Relaxed structures: InP

In InP, one In atom in 16 was replaced by Ga, Cd or Hg. All runs used one cell of 32 atoms, in which the atoms and the lattice relaxed.

Ga substituting for In in InP (F-43m), 1 in 16, relaxed in PBE (VASP):
{"group": "I-43m", "cell": {"a": 11.86}, "sites": [["Ga", "2a", 0, 0, 0], ["In", "6b", 0, 0, 0.5], ["In", "24g", 0.0004, 0.2477, 0.7523], ["P", "8c", 0.118, 0.118, 0.118], ["P", "24g", 0.1244, 0.3738, 0.3738]]}

Cd substituting for In in InP (F-43m), 1 in 16, relaxed in PBE (VASP):
{"group": "I-43m", "cell": {"a": 11.909}, "sites": [["Cd", "2a", 0, 0, 0], ["In", "6b", 0, 0, 0.5], ["In", "24g", 0.0019, 0.2494, 0.2494], ["P", "8c", 0.1249, 0.1249, 0.1249], ["P", "24g", 0.1246, 0.1246, 0.6257]]}

Hg substituting for In in InP (F-43m), 1 in 16, relaxed in PBE (VASP):
{"group": "I-43m", "cell": {"a": 11.91}, "sites": [["Hg", "2a", 0, 0, 0], ["In", "6b", 0, 0, 0.5], ["In", "24g", 0.0016, 0.2494, 0.2494], ["P", "8c", 0.1248, 0.1248, 0.1248], ["P", "24g", 0.1246, 0.1246, 0.6257]]}
